Relaxed structures: ZrMo2

In ZrMo2, one Zr atom in 8 was replaced by V, Hf or Ta. All runs used one cell of 24 atoms, in which the atoms and the lattice relaxed.

V substituting for Zr in ZrMo2 (Fd-3m), 1 in 8, relaxed in r2SCAN (VASP):
{"group": "P-43m", "cell": {"a": 7.562}, "sites": [["Mo", "4e", 0.1261, 0.1261, 0.8739], ["Mo", "12i", 0.1276, 0.3767, 0.6233], ["V", "1b", 0.5, 0.5, 0.5], ["Zr", "3d", 0, 0, 0.5], ["Zr", "4e", 0.2516, 0.2516, 0.2516]]}

V substituting for Zr in ZrMo2 (Fd-3m), 1 in 8, relaxed in PBEsol (VASP):
{"group": "P-43m", "cell": {"a": 7.499}, "sites": [["Mo", "4e", 0.126, 0.126, 0.874], ["Mo", "12i", 0.1275, 0.3766, 0.6234], ["V", "1b", 0.5, 0.5, 0.5], ["Zr", "3d", 0, 0, 0.5], ["Zr", "4e", 0.2517, 0.2517, 0.2517]]}

Hf substituting for Zr in ZrMo2 (Fd-3m), 1 in 8, relaxed in r2SCAN (VASP):
{"group": "P-43m", "cell": {"a": 7.591}, "sites": [["Hf", "1b", 0.5, 0.5, 0.5], ["Mo", "4e", 0.1252, 0.1252, 0.8748], ["Mo", "12i", 0.1256, 0.3754, 0.6246], ["Zr", "3d", 0, 0, 0.5], ["Zr", "4e", 0.2502, 0.2502, 0.2502]]}

Hf substituting for Zr in ZrMo2 (Fd-3m), 1 in 8, relaxed in PBEsol (VASP):
{"group": "P-43m", "cell": {"a": 7.528}, "sites": [["Hf", "1b", 0.5, 0.5, 0.5], ["Mo", "4e", 0.1252, 0.1252, 0.8748], ["Mo", "12i", 0.1256, 0.3754, 0.6246], ["Zr", "3d", 0, 0, 0.5], ["Zr", "4e", 0.2501, 0.2501, 0.2501]]}

Ta substituting for Zr in ZrMo2 (Fd-3m), 1 in 8, relaxed in r2SCAN (VASP):
{"group": "P-43m", "cell": {"a": 7.576}, "sites": [["Mo", "4e", 0.1258, 0.1258, 0.8742], ["Mo", "12i", 0.1269, 0.3763, 0.6237], ["Ta", "1b", 0.5, 0.5, 0.5], ["Zr", "3d", 0, 0, 0.5], ["Zr", "4e", 0.2507, 0.2507, 0.2507]]}

Ta substituting for Zr in ZrMo2 (Fd-3m), 1 in 8, relaxed in PBEsol (VASP):
{"group": "P-43m", "cell": {"a": 7.514}, "sites": [["Mo", "4e", 0.1258, 0.1258, 0.8742], ["Mo", "12i", 0.1268, 0.3762, 0.6238], ["Ta", "1b", 0.5, 0.5, 0.5], ["Zr", "3d", 0, 0, 0.5], ["Zr", "4e", 0.2507, 0.2507, 0.2507]]}
